Relaxed structures: PtCuAl3

Films of PtCuAl3 with (11-20) faces were cut to different thicknesses. Each has the bulk's composition, and bare surfaces. The in-plane lattice was held at the bulk's, and all atoms relaxed.

The (11-20) surface of PtCuAl3 (P3m1), 4.2 Å film, relaxed in PBEsol (VASP):
10
Lattice="5.0294 0 0 0 7.2695 0 0 0 15.099" pbc="T T F"
Al 4.997 3.641 6.434
Cu 0.768 1.191 6.503
Al 3.253 1.154 6.611
Al 1.781 6.094 6.556
Pt 4.289 6.093 6.555
Al 1.781 2.459 8.543
Pt 4.289 2.458 8.544
Al 3.253 4.789 8.488
Cu 0.768 4.826 8.596
Al 4.997 0.006 8.665

The (11-20) surface of PtCuAl3 (P3m1), 6.3 Å film, relaxed in PBEsol (VASP):
15
Lattice="5.0294 0 0 0 7.2695 0 0 0 17.198" pbc="T T F"
Al 4.905 3.634 6.411
Cu 0.768 1.228 6.539
Al 1.798 6.096 6.5
Al 3.255 1.139 6.559
Pt 4.31 6.062 6.612
Al 0.035 0.028 8.599
Al 1.795 2.415 8.599
Pt 4.282 2.483 8.599
Cu 0.799 4.779 8.599
Al 3.251 4.865 8.599
Al 3.255 1.139 10.639
Pt 4.31 6.062 10.586
Cu 0.768 1.228 10.659
Al 1.798 6.096 10.698
Al 4.905 3.634 10.787

The (11-20) surface of PtCuAl3 (P3m1), 8.4 Å film, relaxed in PBEsol (VASP):
20
Lattice="5.0294 0 0 0 7.2695 0 0 0 19.297" pbc="T T F"
Al 4.888 3.619 6.41
Cu 0.763 1.227 6.524
Al 3.271 1.156 6.508
Al 1.791 6.094 6.498
Pt 4.305 6.063 6.576
Al 1.809 2.417 8.532
Al 4.995 0.02 8.576
Cu 0.803 4.81 8.623
Al 3.251 4.855 8.565
Pt 4.3 2.451 8.67
Pt 4.3 6.086 10.627
Cu 0.803 1.175 10.674
Al 3.251 1.22 10.732
Al 4.995 3.655 10.721
Al 1.809 6.052 10.765
Pt 4.305 2.428 12.721
Al 1.791 2.46 12.798
Al 3.271 4.791 12.788
Cu 0.763 4.862 12.773
Al 4.888 7.254 12.887
